Orthorhombic SrPbCd4O6 from first principles

SrPbCd4O6 was built from SrPbMn4O6 (Cmmm; itself made from SrCu2O3 by substitution) by replacing Mn by Cd.

How was it computed?
The geometry is from PBE (VASP, 520 eV cutoff) under symmetry constraints. Single-point runs followed with r2SCAN+rVV10 (VASP).

Computing times, on virtual CPUs of a shared server
Method | k-points | One run
PBE (VASP) | 8×8×4 | 2.4 min on 6 CPUs
r2SCAN+rVV10 (VASP) | 8×8×4 | 9.4 min on 8 CPUs
One run is the wall time to compute the 12-atom cell from scratch, at fixed geometry with those k-points, plus any analysis of its bands, orbitals and charges, which differs between methods.

The cell's proportions changed by 25% as it relaxed. A machine-learned potential finds that this structure, once disturbed, distorts and gains at least 182 meV per atom. Spin-orbit coupling is left out of the properties listed below, though the crystal holds Pb.

What does the calculation predict?
Property | PBE | r2SCAN+rVV10
Band gap (eV) | 0.26 | 0.57
Formation energy (eV/atom) | −1.102 | n/a
Volume per atom (Å³) | 17.09 | n/a
Harmonic-mean electron mass (m_e) | n/a | 0.265
Harmonic-mean hole mass (m_e) | n/a | 0.78

The machine-learned potential SevenNet-l3i5 has no result, as it relaxes the parent to another structure.

Where are the atoms?
The crystal is orthorhombic, Cmmm (No. 65), with a = 4.566 Å, b = 12.794 Å, c = 7.019 Å. Its sites are O 8n (0, 0.1587, 0.249), 4l (0, 1/2, 0.239); Cd 8n (0, 0.3315, 0.249); Sr 2a (0, 0, 0); Pb 2d (0, 0, 1/2).